Relaxed structures: CsPbBr3

A uniaxial stress strained CsPbBr3 along [100]. Positive strain is tensile. Indices refer to the conventional cell of the ordered crystal (Cmcm). The atoms and the rest of the lattice relaxed, so that the only stress is the imposed one.

CsPbBr3 (Cmcm), relaxed in HSE06 (VASP):
{"group": "Cmcm", "cell": {"a": 4.534, "b": 15.348, "c": 11.472}, "sites": [["Br", "4c", 0, 0.0611, 0.25], ["Br", "8f", 0, 0.3693, 0.0468], ["Cs", "4c", 0, 0.2541, 0.75], ["Pb", "4a", 0, 0, 0]]}

CsPbBr3 (Cmcm), relaxed in N12 (VASP):
{"group": "Cmcm", "cell": {"a": 4.518, "b": 15.316, "c": 11.4}, "sites": [["Br", "4c", 0, 0.0626, 0.25], ["Br", "8f", 0, 0.3702, 0.0484], ["Cs", "4c", 0, 0.2542, 0.75], ["Pb", "4a", 0, 0, 0]]}

CsPbBr3 (Cmcm), -2% uniaxial strain along [100], relaxed in HSE06 (VASP):
{"group": "Cmcm", "cell": {"a": 4.443, "b": 15.516, "c": 11.483}, "sites": [["Br", "4c", 0, 0.0603, 0.25], ["Br", "8f", 0, 0.3685, 0.0468], ["Cs", "4c", 0, 0.2549, 0.75], ["Pb", "4a", 0, 0, 0]]}

CsPbBr3 (Cmcm), -2% uniaxial strain along [100], relaxed in PBEsol (Quantum ESPRESSO):
{"group": "Cmcm", "cell": {"a": 4.358, "b": 14.771, "c": 11.46}, "sites": [["Br", "4c", 0, 0.0558, 0.25], ["Br", "8f", 0, 0.3619, 0.0424], ["Cs", "4c", 0, 0.253, 0.75], ["Pb", "4a", 0, 0, 0]]}

CsPbBr3 (Cmcm), -2% uniaxial strain along [100], relaxed in r2SCAN (VASP):
{"group": "Cmcm", "cell": {"a": 4.421, "b": 15.047, "c": 11.609}, "sites": [["Br", "4c", 0, 0.0541, 0.25], ["Br", "8f", 0, 0.3636, 0.0427], ["Cs", "4c", 0, 0.2531, 0.75], ["Pb", "4a", 0, 0, 0]]}

CsPbBr3 (Cmcm), -2% uniaxial strain along [100], relaxed in N12 (VASP):
{"group": "Cmcm", "cell": {"a": 4.428, "b": 15.455, "c": 11.413}, "sites": [["Br", "4c", 0, 0.0617, 0.25], ["Br", "8f", 0, 0.3689, 0.0481], ["Cs", "4c", 0, 0.2551, 0.75], ["Pb", "4a", 0, 0, 0]]}

CsPbBr3 (Cmcm), -1% uniaxial strain along [100], relaxed in HSE06 (VASP):
{"group": "Cmcm", "cell": {"a": 4.488, "b": 15.431, "c": 11.479}, "sites": [["Br", "4c", 0, 0.0606, 0.25], ["Br", "8f", 0, 0.3688, 0.0468], ["Cs", "4c", 0, 0.2545, 0.75], ["Pb", "4a", 0, 0, 0]]}

CsPbBr3 (Cmcm), -1% uniaxial strain along [100], relaxed in PBEsol (Quantum ESPRESSO):
{"group": "Cmcm", "cell": {"a": 4.402, "b": 14.662, "c": 11.463}, "sites": [["Br", "4c", 0, 0.0559, 0.25], ["Br", "8f", 0, 0.3621, 0.0424], ["Cs", "4c", 0, 0.2524, 0.75], ["Pb", "4a", 0, 0, 0]]}

CsPbBr3 (Cmcm), -1% uniaxial strain along [100], relaxed in r2SCAN (VASP):
{"group": "Cmcm", "cell": {"a": 4.466, "b": 14.936, "c": 11.612}, "sites": [["Br", "4c", 0, 0.0542, 0.25], ["Br", "8f", 0, 0.3638, 0.0426], ["Cs", "4c", 0, 0.2524, 0.75], ["Pb", "4a", 0, 0, 0]]}

CsPbBr3 (Cmcm), -1% uniaxial strain along [100], relaxed in N12 (VASP):
{"group": "Cmcm", "cell": {"a": 4.473, "b": 15.39, "c": 11.406}, "sites": [["Br", "4c", 0, 0.0621, 0.25], ["Br", "8f", 0, 0.3696, 0.0482], ["Cs", "4c", 0, 0.2547, 0.75], ["Pb", "4a", 0, 0, 0]]}

CsPbBr3 (Cmcm), +1% uniaxial strain along [100], relaxed in HSE06 (VASP):
{"group": "Cmcm", "cell": {"a": 4.579, "b": 15.264, "c": 11.466}, "sites": [["Br", "4c", 0, 0.0615, 0.25], ["Br", "8f", 0, 0.3696, 0.0468], ["Cs", "4c", 0, 0.2538, 0.75], ["Pb", "4a", 0, 0, 0]]}

CsPbBr3 (Cmcm), +1% uniaxial strain along [100], relaxed in PBEsol (Quantum ESPRESSO):
{"group": "Cmcm", "cell": {"a": 4.491, "b": 14.456, "c": 11.465}, "sites": [["Br", "4c", 0, 0.0563, 0.25], ["Br", "8f", 0, 0.3627, 0.0424], ["Cs", "4c", 0, 0.2512, 0.75], ["Pb", "4a", 0, 0, 0]]}

CsPbBr3 (Cmcm), +1% uniaxial strain along [100], relaxed in r2SCAN (VASP):
{"group": "Cmcm", "cell": {"a": 4.556, "b": 14.714, "c": 11.619}, "sites": [["Br", "4c", 0, 0.0544, 0.25], ["Br", "8f", 0, 0.3642, 0.0426], ["Cs", "4c", 0, 0.2512, 0.75], ["Pb", "4a", 0, 0, 0]]}

CsPbBr3 (Cmcm), +1% uniaxial strain along [100], relaxed in N12 (VASP):
{"group": "Cmcm", "cell": {"a": 4.564, "b": 15.23, "c": 11.398}, "sites": [["Br", "4c", 0, 0.0627, 0.25], ["Br", "8f", 0, 0.3706, 0.0485], ["Cs", "4c", 0, 0.254, 0.75], ["Pb", "4a", 0, 0, 0]]}

CsPbBr3 (Cmcm), +2% uniaxial strain along [100], relaxed in HSE06 (VASP):
{"group": "Cmcm", "cell": {"a": 4.624, "b": 15.177, "c": 11.464}, "sites": [["Br", "4c", 0, 0.0618, 0.25], ["Br", "8f", 0, 0.37, 0.0467], ["Cs", "4c", 0, 0.2535, 0.75], ["Pb", "4a", 0, 0, 0]]}

CsPbBr3 (Cmcm), +2% uniaxial strain along [100], relaxed in PBEsol (Quantum ESPRESSO):
{"group": "Cmcm", "cell": {"a": 4.535, "b": 14.337, "c": 11.471}, "sites": [["Br", "4c", 0, 0.0563, 0.25], ["Br", "8f", 0, 0.3628, 0.0424], ["Cs", "4c", 0, 0.2506, 0.75], ["Pb", "4a", 0, 0, 0]]}

CsPbBr3 (Cmcm), +2% uniaxial strain along [100], relaxed in r2SCAN (VASP):
{"group": "Cmcm", "cell": {"a": 4.601, "b": 14.605, "c": 11.621}, "sites": [["Br", "4c", 0, 0.0545, 0.25], ["Br", "8f", 0, 0.3643, 0.0426], ["Cs", "4c", 0, 0.2505, 0.75], ["Pb", "4a", 0, 0, 0]]}

CsPbBr3 (Cmcm), +2% uniaxial strain along [100], relaxed in N12 (VASP):
{"group": "Cmcm", "cell": {"a": 4.609, "b": 15.145, "c": 11.395}, "sites": [["Br", "4c", 0, 0.0628, 0.25], ["Br", "8f", 0, 0.3709, 0.0484], ["Cs", "4c", 0, 0.2538, 0.75], ["Pb", "4a", 0, 0, 0]]}

CsPbBr3 (Cmcm), +2% uniaxial strain along [100], other dimensions held, relaxed in HSE06 (VASP):
{"group": "Cmcm", "cell": {"a": 4.624, "b": 15.356, "c": 11.467}, "sites": [["Br", "4c", 0, 0.0625, 0.25], ["Br", "8f", 0, 0.3712, 0.0473], ["Cs", "4c", 0, 0.2541, 0.75], ["Pb", "4a", 0, 0, 0]]}

CsPbBr3 (Cmcm), +2% uniaxial strain along [100], other dimensions held, relaxed in PBEsol (Quantum ESPRESSO):
{"group": "Cmcm", "cell": {"a": 4.535, "b": 14.56, "c": 11.464}, "sites": [["Br", "4c", 0, 0.0576, 0.25], ["Br", "8f", 0, 0.3644, 0.0431], ["Cs", "4c", 0, 0.2517, 0.75], ["Pb", "4a", 0, 0, 0]]}

CsPbBr3 (Cmcm), +2% uniaxial strain along [100], other dimensions held, relaxed in r2SCAN (VASP):
{"group": "Cmcm", "cell": {"a": 4.601, "b": 14.828, "c": 11.614}, "sites": [["Br", "4c", 0, 0.0558, 0.25], ["Br", "8f", 0, 0.3659, 0.0433], ["Cs", "4c", 0, 0.2515, 0.75], ["Pb", "4a", 0, 0, 0]]}

CsPbBr3 (Cmcm), +2% uniaxial strain along [100], other dimensions held, relaxed in N12 (VASP):
{"group": "Cmcm", "cell": {"a": 4.609, "b": 15.319, "c": 11.399}, "sites": [["Br", "4c", 0, 0.0632, 0.25], ["Br", "8f", 0, 0.3717, 0.0483], ["Cs", "4c", 0, 0.2545, 0.75], ["Pb", "4a", 0, 0, 0]]}
